Relaxed structures: KAgCl3

Biaxial strain was applied to KAgCl3 in the (0001) plane. Positive strain is tensile. Indices refer to the conventional cell of the ordered crystal (R-3c). The atoms and the rest of the lattice relaxed, so that the only stress is the imposed one.

KAgCl3 (R-3c), unstable to distortion according to a learned potential, relaxed in PBEsol (VASP):
{"group": "R-3c", "cell": {"a": 7.084, "c": 17.121}, "sites": [["Ag", "6b", 0, 0, 0], ["Cl", "18e", 0, 0.4593, 0.25], ["K", "6a", 0, 0, 0.25]]}

KAgCl3 (R-3c), unstable to distortion according to a learned potential, relaxed in LDA (SIESTA):
{"group": "R-3c", "cell": {"a": 7.069, "c": 16.232}, "sites": [["Ag", "6b", 0, 0, 0], ["Cl", "18e", 0, 0.4346, 0.25], ["K", "6a", 0, 0, 0.25]]}

KAgCl3 (R-3c), -1.6% biaxial strain in the (0001) plane, relaxed in r2SCAN (VASP):
{"group": "R-3c", "cell": {"a": 7.045, "c": 17.633}, "sites": [["Ag", "6b", 0, 0, 0], ["Cl", "18e", 0, 0.4596, 0.25], ["K", "6a", 0, 0, 0.25]]}

KAgCl3 (R-3c), -1.6% biaxial strain in the (0001) plane, relaxed in PBEsol (VASP):
{"group": "R-3c", "cell": {"a": 6.971, "c": 17.501}, "sites": [["Ag", "6b", 0, 0, 0], ["Cl", "18e", 0, 0.4627, 0.25], ["K", "6a", 0, 0, 0.25]]}

KAgCl3 (R-3c), -1.6% biaxial strain in the (0001) plane, relaxed in LDA (SIESTA):
{"group": "R-3c", "cell": {"a": 6.956, "c": 16.693}, "sites": [["Ag", "6b", 0, 0, 0], ["Cl", "18e", 0, 0.4392, 0.25], ["K", "6a", 0, 0, 0.25]]}

KAgCl3 (R-3c), -0.8% biaxial strain in the (0001) plane, relaxed in r2SCAN (VASP):
{"group": "R-3c", "cell": {"a": 7.102, "c": 17.45}, "sites": [["Ag", "6b", 0, 0, 0], ["Cl", "18e", 0, 0.4578, 0.25], ["K", "6a", 0, 0, 0.25]]}

KAgCl3 (R-3c), -0.8% biaxial strain in the (0001) plane, relaxed in PBEsol (VASP):
{"group": "R-3c", "cell": {"a": 7.027, "c": 17.307}, "sites": [["Ag", "6b", 0, 0, 0], ["Cl", "18e", 0, 0.4609, 0.25], ["K", "6a", 0, 0, 0.25]]}

KAgCl3 (R-3c), -0.8% biaxial strain in the (0001) plane, relaxed in LDA (SIESTA):
{"group": "R-3c", "cell": {"a": 7.012, "c": 16.456}, "sites": [["Ag", "6b", 0, 0, 0], ["Cl", "18e", 0, 0.4368, 0.25], ["K", "6a", 0, 0, 0.25]]}

KAgCl3 (R-3c), +0.8% biaxial strain in the (0001) plane, relaxed in r2SCAN (VASP):
{"group": "R-3c", "cell": {"a": 7.217, "c": 17.1}, "sites": [["Ag", "6b", 0, 0, 0], ["Cl", "18e", 0, 0.4551, 0.25], ["K", "6a", 0, 0, 0.25]]}

KAgCl3 (R-3c), +0.8% biaxial strain in the (0001) plane, relaxed in PBEsol (VASP):
{"group": "R-3c", "cell": {"a": 7.141, "c": 16.94}, "sites": [["Ag", "6b", 0, 0, 0], ["Cl", "18e", 0, 0.4583, 0.25], ["K", "6a", 0, 0, 0.25]]}

KAgCl3 (R-3c), +0.8% biaxial strain in the (0001) plane, relaxed in LDA (SIESTA):
{"group": "R-3c", "cell": {"a": 7.125, "c": 16.018}, "sites": [["Ag", "6b", 0, 0, 0], ["Cl", "18e", 0, 0.4327, 0.25], ["K", "6a", 0, 0, 0.25]]}

KAgCl3 (R-3c), +1.6% biaxial strain in the (0001) plane, relaxed in r2SCAN (VASP):
{"group": "R-3c", "cell": {"a": 7.274, "c": 16.935}, "sites": [["Ag", "6b", 0, 0, 0], ["Cl", "18e", 0, 0.4542, 0.25], ["K", "6a", 0, 0, 0.25]]}

KAgCl3 (R-3c), +1.6% biaxial strain in the (0001) plane, relaxed in PBEsol (VASP):
{"group": "R-3c", "cell": {"a": 7.197, "c": 16.767}, "sites": [["Ag", "6b", 0, 0, 0], ["Cl", "18e", 0, 0.4576, 0.25], ["K", "6a", 0, 0, 0.25]]}

KAgCl3 (R-3c), +1.6% biaxial strain in the (0001) plane, relaxed in LDA (SIESTA):
{"group": "R-3c", "cell": {"a": 7.182, "c": 15.813}, "sites": [["Ag", "6b", 0, 0, 0], ["Cl", "18e", 0, 0.4311, 0.25], ["K", "6a", 0, 0, 0.25]]}

KAgCl3 (R-3c), +1.6% biaxial strain in the (0001) plane, other dimensions held, relaxed in r2SCAN (VASP):
{"group": "R-3c", "cell": {"a": 7.274, "c": 17.27}, "sites": [["Ag", "6b", 0, 0, 0], ["Cl", "18e", 0, 0.4587, 0.25], ["K", "6a", 0, 0, 0.25]]}

KAgCl3 (R-3c), +1.6% biaxial strain in the (0001) plane, other dimensions held, relaxed in PBEsol (VASP):
{"group": "R-3c", "cell": {"a": 7.197, "c": 17.121}, "sites": [["Ag", "6b", 0, 0, 0], ["Cl", "18e", 0, 0.4646, 0.25], ["K", "6a", 0, 0, 0.25]]}

KAgCl3 (R-3c), +1.6% biaxial strain in the (0001) plane, other dimensions held, relaxed in LDA (SIESTA):
{"group": "R-3c", "cell": {"a": 7.182, "c": 16.236}, "sites": [["Ag", "6b", 0, 0, 0], ["Cl", "18e", 0, 0.4366, 0.25], ["K", "6a", 0, 0, 0.25]]}
